Relaxed structures: SnSiGe2

Biaxial strain was applied to SnSiGe2 in the (0001) plane. Positive strain is tensile. Indices refer to the conventional cell of the ordered crystal (R3m). On the cubic axes of the simpler crystal in which Si and Sn aren't told apart, (0001) is of the type {111}. The atoms and the rest of the lattice relaxed, so that the only stress is the imposed one.

SnSiGe2 (R3m), -0.8% biaxial strain in the (0001) plane, relaxed in LDA (VASP):
{"group": "R3m", "cell": {"a": 4.054, "c": 40.329}, "sites": [["Ge", "3a", 0, 0, 0.1875], ["Ge", "3a", 0, 0, 0.4439], ["Ge", "3a", 0, 0, 0.6881], ["Ge", "3a", 0, 0, 0.9316], ["Si", "3a", 0, 0, 0.2469], ["Si", "3a", 0, 0, 0.5027], ["Sn", "3a", 0, 0, 0.7525], ["Sn", "3a", 0, 0, 0.9967]]}

SnSiGe2 (R3m), +0.8% biaxial strain in the (0001) plane, relaxed in LDA (VASP):
{"group": "R3m", "cell": {"a": 4.12, "c": 40.041}, "sites": [["Ge", "3a", 0, 0, 0.0685], ["Ge", "3a", 0, 0, 0.3122], ["Ge", "3a", 0, 0, 0.5565], ["Ge", "3a", 0, 0, 0.8127], ["Si", "3a", 0, 0, 0.4972], ["Si", "3a", 0, 0, 0.7529], ["Sn", "3a", 0, 0, 0.0029], ["Sn", "3a", 0, 0, 0.2472]]}

SnSiGe2 (R3m), +1.6% biaxial strain in the (0001) plane, relaxed in LDA (VASP):
{"group": "R3m", "cell": {"a": 4.152, "c": 39.905}, "sites": [["Ge", "3a", 0, 0, 0.0685], ["Ge", "3a", 0, 0, 0.3123], ["Ge", "3a", 0, 0, 0.5568], ["Ge", "3a", 0, 0, 0.8128], ["Si", "3a", 0, 0, 0.4972], ["Si", "3a", 0, 0, 0.7528], ["Sn", "3a", 0, 0, 0.0026], ["Sn", "3a", 0, 0, 0.247]]}

SnSiGe2 (R3m), +1.6% biaxial strain in the (0001) plane, other dimensions held, relaxed in LDA (VASP):
{"group": "R3m", "cell": {"a": 4.152, "c": 40.18}, "sites": [["Ge", "3a", 0, 0, 0.0684], ["Ge", "3a", 0, 0, 0.3122], ["Ge", "3a", 0, 0, 0.5567], ["Ge", "3a", 0, 0, 0.8127], ["Si", "3a", 0, 0, 0.4973], ["Si", "3a", 0, 0, 0.7529], ["Sn", "3a", 0, 0, 0.0027], ["Sn", "3a", 0, 0, 0.2471]]}
